Relaxed structures: GeGaSbSe

In a sheet of GeGaSbSe, one Ge atom in 9 was replaced by Al, In or Au. All runs used one cell of 36 atoms, in which the atoms and the in-plane lattice relaxed.

A sheet of GeGaSbSe, relaxed in r2SCAN:
36
Lattice="11.8821 0 0 -5.941 10.2902 0 0 0 17.7901" pbc="T T F"
Sb 0 2.287 6.523
Sb 3.961 2.287 6.523
Sb 7.921 2.287 6.523
Sb -1.98 5.717 6.523
Sb 1.98 5.717 6.523
Sb 5.941 5.717 6.523
Sb -3.961 9.147 6.523
Sb 0 9.147 6.523
Sb 3.961 9.147 6.523
Ge 0 0 7.793
Ge 3.961 0 7.793
Ge 7.921 0 7.793
Ge -1.98 3.43 7.793
Ge 1.98 3.43 7.793
Ge 5.941 3.43 7.793
Ge -3.961 6.86 7.793
Ge 0 6.86 7.793
Ge 3.961 6.86 7.793
Ga 0 0 10.215
Ga 3.961 0 10.215
Ga 7.921 0 10.215
Ga -1.98 3.43 10.215
Ga 1.98 3.43 10.215
Ga 5.941 3.43 10.215
Ga -3.961 6.86 10.215
Ga 0 6.86 10.215
Ga 3.961 6.86 10.215
Se 1.98 1.143 11.264
Se 5.941 1.143 11.264
Se 9.902 1.143 11.264
Se 0 4.573 11.264
Se 3.961 4.573 11.264
Se 7.921 4.573 11.264
Se -1.98 8.003 11.264
Se 1.98 8.003 11.264
Se 5.941 8.003 11.264

A sheet of GeGaSbSe, relaxed in PBEsol:
36
Lattice="11.8165 0 0 -5.9083 10.2334 0 0 0 17.7901" pbc="T T F"
Sb 0 2.274 6.512
Sb 3.939 2.274 6.512
Sb 7.878 2.274 6.512
Sb -1.969 5.685 6.512
Sb 1.969 5.685 6.512
Sb 5.908 5.685 6.512
Sb -3.939 9.096 6.512
Sb 0 9.096 6.512
Sb 3.939 9.096 6.512
Ge 0 0 7.795
Ge 3.939 0 7.795
Ge 7.878 0 7.795
Ge -1.969 3.411 7.795
Ge 1.969 3.411 7.795
Ge 5.908 3.411 7.795
Ge -3.939 6.822 7.795
Ge 0 6.822 7.795
Ge 3.939 6.822 7.795
Ga 0 0 10.213
Ga 3.939 0 10.213
Ga 7.878 0 10.213
Ga -1.969 3.411 10.213
Ga 1.969 3.411 10.213
Ga 5.908 3.411 10.213
Ga -3.939 6.822 10.213
Ga 0 6.822 10.213
Ga 3.939 6.822 10.213
Se 1.969 1.137 11.276
Se 5.908 1.137 11.276
Se 9.847 1.137 11.276
Se 0 4.548 11.276
Se 3.939 4.548 11.276
Se 7.878 4.548 11.276
Se -1.969 7.959 11.276
Se 1.969 7.959 11.276
Se 5.908 7.959 11.276

A sheet of GeGaSbSe, relaxed in r2SCAN+D3(BJ)-ATM:
36
Lattice="11.8346 0 0 -5.9173 10.2491 0 0 0 17.7901" pbc="T T F"
Sb 0 2.278 6.523
Sb 3.945 2.278 6.523
Sb 7.89 2.278 6.523
Sb -1.972 5.694 6.523
Sb 1.972 5.694 6.523
Sb 5.917 5.694 6.523
Sb -3.945 9.11 6.523
Sb 0 9.11 6.523
Sb 3.945 9.11 6.523
Ge 0 0 7.797
Ge 3.945 0 7.797
Ge 7.89 0 7.797
Ge -1.972 3.416 7.797
Ge 1.972 3.416 7.797
Ge 5.917 3.416 7.797
Ge -3.945 6.833 7.797
Ge 0 6.833 7.797
Ge 3.945 6.833 7.797
Ga 0 0 10.212
Ga 3.945 0 10.212
Ga 7.89 0 10.212
Ga -1.972 3.416 10.212
Ga 1.972 3.416 10.212
Ga 5.917 3.416 10.212
Ga -3.945 6.833 10.212
Ga 0 6.833 10.212
Ga 3.945 6.833 10.212
Se 1.972 1.139 11.264
Se 5.917 1.139 11.264
Se 9.862 1.139 11.264
Se 0 4.555 11.264
Se 3.945 4.555 11.264
Se 7.89 4.555 11.264
Se -1.972 7.971 11.264
Se 1.972 7.971 11.264
Se 5.917 7.971 11.264

A sheet of GeGaSbSe, relaxed in HSE12s:
36
Lattice="11.8767 0 0 -5.9384 10.2856 0 0 0 17.7901" pbc="T T F"
Sb 0 2.286 6.528
Sb 3.959 2.286 6.528
Sb 7.918 2.286 6.528
Sb -1.979 5.714 6.528
Sb 1.979 5.714 6.528
Sb 5.938 5.714 6.528
Sb -3.959 9.143 6.528
Sb 0 9.143 6.528
Sb 3.959 9.143 6.528
Ge 0 0 7.787
Ge 3.959 0 7.787
Ge 7.918 0 7.787
Ge -1.979 3.429 7.787
Ge 1.979 3.429 7.787
Ge 5.938 3.429 7.787
Ge -3.959 6.857 7.787
Ge 0 6.857 7.787
Ge 3.959 6.857 7.787
Ga 0 0 10.219
Ga 3.959 0 10.219
Ga 7.918 0 10.219
Ga -1.979 3.429 10.219
Ga 1.979 3.429 10.219
Ga 5.938 3.429 10.219
Ga -3.959 6.857 10.219
Ga 0 6.857 10.219
Ga 3.959 6.857 10.219
Se 1.979 1.143 11.261
Se 5.938 1.143 11.261
Se 9.897 1.143 11.261
Se 0 4.571 11.261
Se 3.959 4.571 11.261
Se 7.918 4.571 11.261
Se -1.979 8 11.261
Se 1.979 8 11.261
Se 5.938 8 11.261

A sheet of GeGaSbSe, relaxed in HSE06:
36
Lattice="11.8856 0 0 -5.9428 10.2933 0 0 0 17.7901" pbc="T T F"
Sb 0 2.287 6.521
Sb 3.962 2.287 6.521
Sb 7.924 2.287 6.521
Sb -1.981 5.718 6.521
Sb 1.981 5.718 6.521
Sb 5.943 5.718 6.521
Sb -3.962 9.15 6.521
Sb 0 9.15 6.521
Sb 3.962 9.15 6.521
Ge 0 0 7.786
Ge 3.962 0 7.786
Ge 7.924 0 7.786
Ge -1.981 3.431 7.786
Ge 1.981 3.431 7.786
Ge 5.943 3.431 7.786
Ge -3.962 6.862 7.786
Ge 0 6.862 7.786
Ge 3.962 6.862 7.786
Ga 0 0 10.219
Ga 3.962 0 10.219
Ga 7.924 0 10.219
Ga -1.981 3.431 10.219
Ga 1.981 3.431 10.219
Ga 5.943 3.431 10.219
Ga -3.962 6.862 10.219
Ga 0 6.862 10.219
Ga 3.962 6.862 10.219
Se 1.981 1.144 11.269
Se 5.943 1.144 11.269
Se 9.905 1.144 11.269
Se 0 4.575 11.269
Se 3.962 4.575 11.269
Se 7.924 4.575 11.269
Se -1.981 8.006 11.269
Se 1.981 8.006 11.269
Se 5.943 8.006 11.269

Al substituting for Ge in a sheet of GeGaSbSe, 1 in 9, relaxed in r2SCAN:
36
Lattice="11.8021 0 0 -5.9011 10.221 0 0 0 17.7901" pbc="T T F"
Sb 0 2.325 6.406
Sb -3.888 9.058 6.406
Sb 3.888 9.058 6.406
Sb 3.925 2.266 6.507
Sb 7.877 2.266 6.507
Sb -1.982 5.67 6.526
Sb 1.982 5.67 6.526
Sb 5.901 5.689 6.507
Sb 0 9.103 6.526
Al 0 0 7.693
Ge -1.941 3.381 7.809
Ge 1.941 3.381 7.809
Ge 5.901 3.407 7.799
Ge -3.944 6.849 7.809
Ge 0 6.814 7.806
Ge 3.944 6.849 7.809
Ge -2.002 10.212 7.809
Ge 2.002 10.212 7.809
Ga 0 0 10.159
Ga 3.903 0.015 10.239
Ga 7.899 0.015 10.239
Ga 1.964 3.373 10.239
Ga 5.901 3.407 10.222
Ga 9.838 3.373 10.239
Ga 0 6.814 10.23
Ga 3.962 6.833 10.239
Ga 7.84 6.833 10.239
Se 1.972 1.139 11.336
Se 5.901 1.133 11.263
Se 9.83 1.139 11.336
Se 0 4.539 11.282
Se 3.932 4.544 11.263
Se 7.87 4.544 11.263
Se 5.901 7.944 11.336
Se -1.971 7.952 11.282
Se 1.971 7.952 11.282

Al substituting for Ge in a sheet of GeGaSbSe, 1 in 9, relaxed in PBEsol:
36
Lattice="11.7187 0 0 -5.8594 10.1487 0 0 0 17.7901" pbc="T T F"
Sb 0 2.307 6.381
Sb -3.861 8.995 6.381
Sb 3.861 8.995 6.381
Sb 3.894 2.248 6.493
Sb 7.825 2.248 6.493
Sb -1.974 5.626 6.516
Sb 1.974 5.626 6.516
Sb 5.859 5.652 6.493
Sb 0 9.045 6.516
Al 0 0 7.694
Ge -1.922 3.351 7.813
Ge 1.922 3.351 7.813
Ge 5.859 3.383 7.795
Ge -3.918 6.809 7.813
Ge 0 6.766 7.802
Ge 3.918 6.809 7.813
Ge -1.996 10.138 7.813
Ge 1.996 10.138 7.813
Ga 0 0 10.159
Ga 3.871 0.013 10.239
Ga 7.848 0.013 10.239
Ga 1.947 3.345 10.239
Ga 9.772 3.345 10.239
Ga 5.859 3.383 10.214
Ga 0 6.766 10.223
Ga 3.936 6.79 10.239
Ga 7.783 6.79 10.239
Se 5.859 1.124 11.274
Se 0 4.507 11.298
Se 3.903 4.513 11.274
Se 7.816 4.513 11.274
Se -1.956 7.895 11.298
Se 1.956 7.895 11.298
Se 1.952 1.127 11.356
Se 9.766 1.127 11.356
Se 5.859 7.894 11.356

Al substituting for Ge in a sheet of GeGaSbSe, 1 in 9, relaxed in r2SCAN+D3(BJ)-ATM:
36
Lattice="11.7524 0 0 -5.8762 10.1779 0 0 0 17.7901" pbc="T T F"
Sb 0 2.313 6.404
Sb -3.873 9.021 6.404
Sb 3.873 9.021 6.404
Sb 3.908 2.256 6.507
Sb 7.844 2.256 6.507
Sb -1.975 5.645 6.527
Sb 1.975 5.645 6.527
Sb 5.876 5.665 6.507
Sb 0 9.066 6.527
Al 0 0 7.699
Ge -1.932 3.365 7.813
Ge 1.932 3.365 7.813
Ge 5.876 3.393 7.801
Ge -3.928 6.822 7.813
Ge 0 6.785 7.808
Ge 3.928 6.822 7.813
Ge -1.996 10.168 7.813
Ge 1.996 10.168 7.813
Ga 0 0 10.159
Ga 3.886 0.014 10.236
Ga 7.867 0.014 10.236
Ga 1.955 3.358 10.236
Ga 5.876 3.393 10.217
Ga 9.798 3.358 10.236
Ga 0 6.785 10.225
Ga 3.945 6.806 10.236
Ga 7.807 6.806 10.236
Se 1.963 1.133 11.338
Se 5.876 1.128 11.262
Se 9.79 1.133 11.338
Se 0 4.52 11.282
Se 3.915 4.525 11.262
Se 7.838 4.525 11.262
Se -1.962 7.918 11.282
Se 1.962 7.918 11.282
Se 5.876 7.912 11.338

In substituting for Ge in a sheet of GeGaSbSe, 1 in 9, relaxed in r2SCAN:
36
Lattice="11.8414 0 0 -5.9207 10.2549 0 0 0 17.7901" pbc="T T F"
Sb 0 2.435 6.335
Sb -3.812 9.038 6.335
Sb 3.812 9.038 6.335
Sb 3.93 2.269 6.511
Sb 7.912 2.269 6.511
Sb -1.994 5.686 6.55
Sb 1.994 5.686 6.55
Sb 5.921 5.717 6.511
Sb 0 9.139 6.55
In 0 0 7.72
Ge -1.942 3.386 7.806
Ge 1.942 3.386 7.806
Ge 5.921 3.418 7.776
Ge 0 6.837 7.808
Ge -3.959 6.88 7.806
Ge 3.959 6.88 7.806
Ge -2.017 10.244 7.806
Ge 2.017 10.244 7.806
Ga 3.907 0.008 10.238
Ga 7.934 0.008 10.238
Ga 1.961 3.38 10.238
Ga 5.921 3.418 10.197
Ga 9.881 3.38 10.238
Ga 0 6.837 10.229
Ga 3.974 6.867 10.238
Ga 7.867 6.867 10.238
Ga 0 0 10.291
Se 5.921 1.135 11.234
Se 3.944 4.56 11.234
Se 7.898 4.56 11.234
Se 0 4.553 11.282
Se -1.977 7.978 11.282
Se 1.977 7.978 11.282
Se 2 1.155 11.378
Se 9.841 1.155 11.378
Se 5.921 7.945 11.378

In substituting for Ge in a sheet of GeGaSbSe, 1 in 9, relaxed in PBEsol:
36
Lattice="11.7567 0 0 -5.8784 10.1816 0 0 0 17.7901" pbc="T T F"
Sb 0 2.422 6.314
Sb -3.781 8.971 6.314
Sb 3.781 8.971 6.314
Sb 3.896 2.249 6.499
Sb 7.861 2.249 6.499
Sb -1.986 5.641 6.541
Sb 1.986 5.641 6.541
Sb 5.878 5.683 6.499
Sb 0 9.081 6.541
In 0 0 7.706
Ge -1.923 3.356 7.813
Ge 1.923 3.356 7.813
Ge 5.878 3.394 7.77
Ge -3.933 6.838 7.813
Ge 0 6.788 7.803
Ge 3.933 6.838 7.813
Ge -2.01 10.169 7.813
Ge 2.01 10.169 7.813
Ga 3.874 0.007 10.24
Ga 7.882 0.007 10.24
Ga 1.943 3.352 10.24
Ga 5.878 3.394 10.188
Ga 9.813 3.352 10.24
Ga 0 6.788 10.223
Ga 3.947 6.823 10.24
Ga 7.809 6.823 10.24
Ga 0 0 10.273
Se 5.878 1.127 11.245
Se 3.915 4.527 11.245
Se 7.841 4.527 11.245
Se 0 4.523 11.299
Se -1.962 7.92 11.299
Se 1.962 7.92 11.299
Se 1.979 1.143 11.394
Se 9.778 1.143 11.394
Se 5.878 7.897 11.394

In substituting for Ge in a sheet of GeGaSbSe, 1 in 9, relaxed in r2SCAN+D3(BJ)-ATM:
36
Lattice="11.7929 0 0 -5.8965 10.213 0 0 0 17.7901" pbc="T T F"
Sb 0 2.423 6.332
Sb -3.798 9.002 6.332
Sb 3.798 9.002 6.332
Sb 3.913 2.259 6.512
Sb 7.88 2.259 6.512
Sb 5.896 5.694 6.512
Sb -1.987 5.662 6.551
Sb 1.987 5.662 6.551
Sb 0 9.103 6.551
In 0 0 7.726
Ge -1.933 3.37 7.809
Ge 1.933 3.37 7.809
Ge 5.896 3.404 7.779
Ge 0 6.809 7.81
Ge -3.944 6.854 7.809
Ge 3.944 6.854 7.809
Ge -2.012 10.202 7.809
Ge 2.012 10.202 7.809
Ga 3.89 0.008 10.235
Ga 7.903 0.008 10.235
Ga 1.952 3.365 10.235
Ga 5.896 3.404 10.193
Ga 9.841 3.365 10.235
Ga 0 6.809 10.225
Ga 3.958 6.84 10.235
Ga 7.835 6.84 10.235
Ga 0 0 10.291
Se 5.896 1.13 11.232
Se 3.927 4.541 11.232
Se 7.866 4.541 11.232
Se 0 4.535 11.282
Se -1.969 7.946 11.282
Se 1.969 7.946 11.282
Se 1.991 1.15 11.38
Se 9.802 1.15 11.38
Se 5.896 7.914 11.38

Au substituting for Ge in a sheet of GeGaSbSe, 1 in 9, spin-polarized, relaxed in r2SCAN:
36
Lattice="11.7702 0 0 -5.8851 10.1933 0 0 0 17.7901" pbc="T T F"
Sb 0 2.354 6.386
Sb -3.846 9.016 6.386
Sb 3.846 9.016 6.386
Sb 3.916 2.261 6.501
Sb 7.854 2.261 6.501
Sb -1.962 5.663 6.508
Sb 1.962 5.663 6.508
Sb 5.885 5.671 6.501
Sb 0 9.061 6.508
Au 0 0 7.718
Ge 3.869 0.003 7.812
Ge 7.902 0.003 7.812
Ge 1.937 3.349 7.812
Ge 9.833 3.349 7.812
Ge 5.885 3.398 7.787
Ge 0 6.796 7.806
Ge 3.953 6.842 7.812
Ge 7.817 6.842 7.812
Ga 0 0 10.18
Ga 3.889 0.016 10.244
Ga 7.881 0.016 10.244
Ga 1.958 3.36 10.244
Ga 5.885 3.398 10.208
Ga 9.812 3.36 10.244
Ga 0 6.796 10.226
Ga 3.955 6.817 10.244
Ga 7.816 6.817 10.244
Se 5.885 1.131 11.258
Se 0 4.526 11.285
Se 3.922 4.531 11.258
Se 7.848 4.531 11.258
Se -1.965 7.93 11.285
Se 1.965 7.93 11.285
Se 1.992 1.15 11.362
Se 9.778 1.15 11.362
Se 5.885 7.893 11.362

Au substituting for Ge in a sheet of GeGaSbSe, 1 in 9, spin-polarized, relaxed in PBEsol:
36
Lattice="11.6843 0 0 -5.8421 10.1189 0 0 0 17.7901" pbc="T T F"
Sb 0 2.355 6.37
Sb -3.803 8.941 6.37
Sb 3.803 8.941 6.37
Sb 3.885 2.243 6.49
Sb 7.799 2.243 6.49
Sb -1.951 5.619 6.49
Sb 1.951 5.619 6.49
Sb 5.842 5.633 6.49
Sb 0 8.999 6.49
Au 0 0 7.67
Ge 3.841 0.003 7.822
Ge 7.843 0.003 7.822
Ge 1.923 3.325 7.822
Ge 9.761 3.325 7.822
Ge 5.842 3.373 7.791
Ge 0 6.746 7.801
Ge 3.924 6.791 7.822
Ge 7.76 6.791 7.822
Ga 0 0 10.13
Ga 3.861 0.016 10.25
Ga 7.823 0.016 10.25
Ga 1.945 3.335 10.25
Ga 9.74 3.335 10.25
Ga 5.842 3.373 10.21
Ga 0 6.746 10.22
Ga 3.926 6.767 10.25
Ga 7.758 6.767 10.25
Se 5.842 1.124 11.282
Se 0 4.496 11.304
Se 3.895 4.497 11.282
Se 7.79 4.497 11.282
Se -1.949 7.871 11.304
Se 1.949 7.871 11.304
Se 1.964 1.134 11.365
Se 9.72 1.134 11.365
Se 5.842 7.851 11.365

Au substituting for Ge in a sheet of GeGaSbSe, 1 in 9, spin-polarized, relaxed in r2SCAN+D3(BJ)-ATM:
36
Lattice="11.7225 0 0 -5.8613 10.152 0 0 0 17.7901" pbc="T T F"
Sb 0 2.344 6.383
Sb -3.831 8.98 6.383
Sb 3.831 8.98 6.383
Sb 3.9 2.252 6.502
Sb 7.823 2.252 6.502
Sb -1.956 5.639 6.51
Sb 1.956 5.639 6.51
Sb 5.861 5.649 6.502
Sb 0 9.027 6.51
Au 0 0 7.727
Ge 3.851 0.002 7.815
Ge 7.872 0.002 7.815
Ge 1.927 3.333 7.815
Ge 9.795 3.333 7.815
Ge 5.861 3.384 7.79
Ge 0 6.768 7.806
Ge 3.938 6.816 7.815
Ge 7.784 6.816 7.815
Ga 0 0 10.182
Ga 3.871 0.015 10.241
Ga 7.851 0.015 10.241
Ga 1.949 3.345 10.241
Ga 9.774 3.345 10.241
Ga 5.861 3.384 10.203
Ga 0 6.768 10.219
Ga 3.939 6.792 10.241
Ga 7.784 6.792 10.241
Se 5.861 1.126 11.255
Se 0 4.508 11.284
Se 3.906 4.513 11.255
Se 7.817 4.513 11.255
Se -1.957 7.898 11.284
Se 1.957 7.898 11.284
Se 1.983 1.145 11.365
Se 9.74 1.145 11.365
Se 5.861 7.862 11.365
